Relaxed structures: PtSeTe

Films of PtSeTe with (11-20) faces were cut to different thicknesses. Each has the bulk's composition, and bare surfaces. The in-plane lattice was held at the bulk's, and all atoms relaxed.

PtSeTe (P3m1), relaxed in PBEsol (GPAW):
{"group": "P3m1", "cell": {"a": 3.912, "c": 4.915}, "sites": [["Pt", "1c", "2/3", "1/3", 0.9911], ["Se", "1a", 0, 0, 0.7387], ["Te", "1b", "1/3", "2/3", 0.2702]]}

The (11-20) surface of PtSeTe (P3m1), 5.9 Å film, relaxed in PBEsol (GPAW):
9
Lattice="4.9148 0 0 0 6.7754 0 0 0 16.9142" pbc="T T F"
Te 3.575 3.244 6.596
Se 1.285 5.785 6.643
Pt 0.058 1.105 6.719
Se 1.493 2.403 8.457
Pt 0.023 4.54 8.457
Te 3.394 6.667 8.457
Pt 0.058 1.105 10.195
Te 3.575 3.244 10.318
Se 1.285 5.785 10.271

The (11-20) surface of PtSeTe (P3m1), 7.8 Å film, relaxed in PBEsol (GPAW):
12
Lattice="4.9148 0 0 0 6.7754 0 0 0 18.8713" pbc="T T F"
Te 3.814 3.353 6.444
Se 1.106 5.684 6.55
Pt 0.075 1.094 6.742
Se 1.34 2.362 8.519
Pt 0.017 4.527 8.527
Te 3.477 6.694 8.492
Pt 0.017 1.139 10.344
Te 3.477 3.306 10.38
Se 1.34 5.75 10.352
Pt 0.075 4.482 12.129
Se 1.106 2.296 12.321
Te 3.814 6.741 12.427

The (11-20) surface of PtSeTe (P3m1), 9.8 Å film, relaxed in PBEsol (GPAW):
15
Lattice="4.9148 0 0 0 6.7754 0 0 0 20.8284" pbc="T T F"
Te 3.544 3.199 6.663
Se 1.333 5.818 6.701
Pt 0.06 1.104 6.904
Se 1.496 2.462 8.419
Pt 0.031 4.531 8.446
Te 3.386 6.622 8.447
Pt 0.018 1.095 10.414
Te 3.645 3.314 10.414
Se 1.212 5.711 10.414
Se 1.496 2.462 12.41
Pt 0.031 4.531 12.382
Te 3.386 6.622 12.382
Pt 0.06 1.104 13.925
Se 1.333 5.818 14.127
Te 3.544 3.199 14.165
